Relaxed structures: Cu5In

In Cu5In, one Cu atom in 30 (site 1 of 3) was replaced by Ni or Zn. All runs used one cell of 36 atoms, in which the atoms and the lattice relaxed.

Cu5In (Cmmm), relaxed in r2SCAN (our DFT code):
{"group": "Cmmm", "cell": {"a": 3.833, "b": 10.635, "c": 3.834}, "sites": [["Cu", "2a", 0, 0, 0], ["Cu", "4i", 0, 0.3249, 0], ["Cu", "4j", 0, 0.1742, 0.5], ["In", "2c", 0, 0.5, 0.5]]}

Cu5In (Cmmm), relaxed in PBEsol (VASP):
{"group": "Cmmm", "cell": {"a": 3.804, "b": 10.648, "c": 3.818}, "sites": [["Cu", "2a", 0, 0, 0], ["Cu", "4i", 0, 0.3252, 0], ["Cu", "4j", 0, 0.1739, 0.5], ["In", "2c", 0, 0.5, 0.5]]}

Cu5In (Cmmm), relaxed in LDA (our DFT code):
{"group": "Cmmm", "cell": {"a": 3.756, "b": 10.494, "c": 3.765}, "sites": [["Cu", "2a", 0, 0, 0], ["Cu", "4i", 0, 0.325, 0], ["Cu", "4j", 0, 0.1739, 0.5], ["In", "2c", 0, 0.5, 0.5]]}

Cu5In (Cmmm), relaxed in HSE06 (our DFT code):
{"group": "Cmmm", "cell": {"a": 3.914, "b": 10.527, "c": 3.945}, "sites": [["Cu", "2a", 0, 0, 0], ["Cu", "4i", 0, 0.3259, 0], ["Cu", "4j", 0, 0.1741, 0.5], ["In", "2c", 0, 0.5, 0.5]]}

Ni substituting for Cu (site 1 of 3) in Cu5In (Cmmm), 1 in 30, relaxed in r2SCAN (our DFT code):
{"group": "Cmmm", "cell": {"a": 10.881, "b": 11.267, "c": 7.624}, "sites": [["Cu", "2d", 0, 0, 0.5], ["Cu", "4g", 0.1727, 0.5, 0], ["Cu", "4h", 0.175, 0.5, 0.5], ["Cu", "4i", 0, 0.3335, 0], ["Cu", "4j", 0, 0.3296, 0.5], ["Cu", "8o", 0.1758, 0, 0.2484], ["Cu", "8p", 0.1757, 0.1659, 0], ["Cu", "8q", 0.1744, 0.1666, 0.5], ["Cu", "16r", 0.1732, 0.3326, 0.2503], ["In", "4l", 0, 0.5, 0.253], ["In", "8n", 0, 0.1634, 0.246], ["Ni", "2a", 0, 0, 0]]}

Ni substituting for Cu (site 1 of 3) in Cu5In (Cmmm), 1 in 30, relaxed in PBEsol (VASP):
{"group": "Cmmm", "cell": {"a": 10.908, "b": 11.184, "c": 7.578}, "sites": [["Cu", "2d", 0, 0, 0.5], ["Cu", "4g", 0.1726, 0.5, 0], ["Cu", "4h", 0.1746, 0.5, 0.5], ["Cu", "4i", 0, 0.3334, 0], ["Cu", "4j", 0, 0.3298, 0.5], ["Cu", "8o", 0.1754, 0, 0.2487], ["Cu", "8p", 0.1753, 0.1658, 0], ["Cu", "8q", 0.1741, 0.1666, 0.5], ["Cu", "16r", 0.173, 0.3326, 0.2502], ["In", "4l", 0, 0.5, 0.2526], ["In", "8n", 0, 0.1635, 0.2462], ["Ni", "2a", 0, 0, 0]]}

Ni substituting for Cu (site 1 of 3) in Cu5In (Cmmm), 1 in 30, relaxed in LDA (our DFT code):
{"group": "Cmmm", "cell": {"a": 10.688, "b": 11.119, "c": 7.465}, "sites": [["Cu", "2d", 0, 0, 0.5], ["Cu", "4g", 0.173, 0.5, 0], ["Cu", "4h", 0.1751, 0.5, 0.5], ["Cu", "4i", 0, 0.3336, 0], ["Cu", "4j", 0, 0.3299, 0.5], ["Cu", "8o", 0.1752, 0, 0.2486], ["Cu", "8p", 0.1757, 0.166, 0], ["Cu", "8q", 0.1744, 0.1667, 0.5], ["Cu", "16r", 0.173, 0.3327, 0.2503], ["In", "4l", 0, 0.5, 0.2527], ["In", "8n", 0, 0.1637, 0.2463], ["Ni", "2a", 0, 0, 0]]}

Ni substituting for Cu (site 1 of 3) in Cu5In (Cmmm), 1 in 30, relaxed in HSE06 (our DFT code):
{"group": "Cmmm", "cell": {"a": 11.017, "b": 11.349, "c": 7.761}, "sites": [["Cu", "2d", 0, 0, 0.5], ["Cu", "4g", 0.1704, 0.5, 0], ["Cu", "4h", 0.1734, 0.5, 0.5], ["Cu", "4i", 0, 0.3329, 0], ["Cu", "4j", 0, 0.328, 0.5], ["Cu", "8o", 0.1768, 0, 0.2479], ["Cu", "8p", 0.1753, 0.1653, 0], ["Cu", "8q", 0.1734, 0.1663, 0.5], ["Cu", "16r", 0.1722, 0.332, 0.2504], ["In", "4l", 0, 0.5, 0.2538], ["In", "8n", 0, 0.1615, 0.2444], ["Ni", "2a", 0, 0, 0]]}

Zn substituting for Cu (site 1 of 3) in Cu5In (Cmmm), 1 in 30, relaxed in r2SCAN (our DFT code):
{"group": "Cmmm", "cell": {"a": 10.421, "b": 11.59, "c": 7.811}, "sites": [["Cu", "2d", 0, 0, 0.5], ["Cu", "4g", 0.1777, 0.5, 0], ["Cu", "4h", 0.1749, 0.5, 0.5], ["Cu", "4i", 0, 0.3341, 0], ["Cu", "4j", 0, 0.3367, 0.5], ["Cu", "8o", 0.1717, 0, 0.252], ["Cu", "8p", 0.1729, 0.1679, 0], ["Cu", "8q", 0.1762, 0.1666, 0.5], ["Cu", "16r", 0.1762, 0.3347, 0.2486], ["In", "4l", 0, 0.5, 0.2478], ["In", "8n", 0, 0.1711, 0.2553], ["Zn", "2a", 0, 0, 0]]}

Zn substituting for Cu (site 1 of 3) in Cu5In (Cmmm), 1 in 30, relaxed in PBEsol (VASP):
{"group": "Cmmm", "cell": {"a": 10.543, "b": 11.474, "c": 7.714}, "sites": [["Cu", "2d", 0, 0, 0.5], ["Cu", "4g", 0.1771, 0.5, 0], ["Cu", "4h", 0.1746, 0.5, 0.5], ["Cu", "4i", 0, 0.3338, 0], ["Cu", "4j", 0, 0.3368, 0.5], ["Cu", "8o", 0.1717, 0, 0.2517], ["Cu", "8p", 0.1729, 0.1678, 0], ["Cu", "8q", 0.1757, 0.1666, 0.5], ["Cu", "16r", 0.1756, 0.3346, 0.2489], ["In", "4l", 0, 0.5, 0.2477], ["In", "8n", 0, 0.171, 0.2551], ["Zn", "2a", 0, 0, 0]]}

Zn substituting for Cu (site 1 of 3) in Cu5In (Cmmm), 1 in 30, relaxed in LDA (our DFT code):
{"group": "Cmmm", "cell": {"a": 10.401, "b": 11.315, "c": 7.605}, "sites": [["Cu", "2d", 0, 0, 0.5], ["Cu", "4g", 0.1772, 0.5, 0], ["Cu", "4h", 0.1747, 0.5, 0.5], ["Cu", "4i", 0, 0.3337, 0], ["Cu", "4j", 0, 0.3369, 0.5], ["Cu", "8o", 0.1716, 0, 0.2517], ["Cu", "8p", 0.173, 0.1678, 0], ["Cu", "8q", 0.1758, 0.1666, 0.5], ["Cu", "16r", 0.1756, 0.3346, 0.2488], ["In", "4l", 0, 0.5, 0.2476], ["In", "8n", 0, 0.171, 0.2552], ["Zn", "2a", 0, 0, 0]]}

Zn substituting for Cu (site 1 of 3) in Cu5In (Cmmm), 1 in 30, relaxed in HSE06 (our DFT code):
{"group": "Cmmm", "cell": {"a": 10.431, "b": 11.783, "c": 7.977}, "sites": [["Cu", "2d", 0, 0, 0.5], ["Cu", "4g", 0.1771, 0.5, 0], ["Cu", "4h", 0.1743, 0.5, 0.5], ["Cu", "4i", 0, 0.3346, 0], ["Cu", "4j", 0, 0.3362, 0.5], ["Cu", "8o", 0.1709, 0, 0.2519], ["Cu", "8p", 0.1717, 0.1681, 0], ["Cu", "8q", 0.1751, 0.1666, 0.5], ["Cu", "16r", 0.1761, 0.3348, 0.2485], ["In", "4l", 0, 0.5, 0.2483], ["In", "8n", 0, 0.1714, 0.2554], ["Zn", "2a", 0, 0, 0]]}
